Relaxed structures: CaSO4

A uniaxial stress strained CaSO4 along [001]. Positive strain is tensile. Indices refer to the conventional cell of the ordered crystal (F-43m). The atoms and the rest of the lattice relaxed, so that the only stress is the imposed one.

CaSO4 (F-43m), -0.5% uniaxial strain along [001], relaxed in PBEsol (VASP):
{"group": "I-4m2", "cell": {"a": 5.995, "c": 8.416}, "sites": [["Ca", "2c", 0, 0.5, 0.25], ["O", "8i", 0, 0.2012, 0.1013], ["S", "2a", 0, 0, 0]]}

CaSO4 (F-43m), +0.5% uniaxial strain along [001], relaxed in PBEsol (VASP):
{"group": "I-4m2", "cell": {"a": 5.967, "c": 8.501}, "sites": [["Ca", "2d", 0, 0.5, 0.75], ["O", "8i", 0, 0.2021, 0.8996], ["S", "2a", 0, 0, 0]]}

CaSO4 (F-43m), +1% uniaxial strain along [001], relaxed in PBEsol (VASP):
{"group": "I-4m2", "cell": {"a": 5.953, "c": 8.543}, "sites": [["Ca", "2d", 0, 0.5, 0.75], ["O", "8i", 0, 0.2026, 0.9001], ["S", "2a", 0, 0, 0]]}

CaSO4 (F-43m), +1% uniaxial strain along [001], other dimensions held, relaxed in PBEsol (VASP):
{"group": "I-4m2", "cell": {"a": 5.981, "c": 8.543}, "sites": [["Ca", "2d", 0, 0.5, 0.75], ["O", "8i", 0, 0.2019, 0.9], ["S", "2a", 0, 0, 0]]}
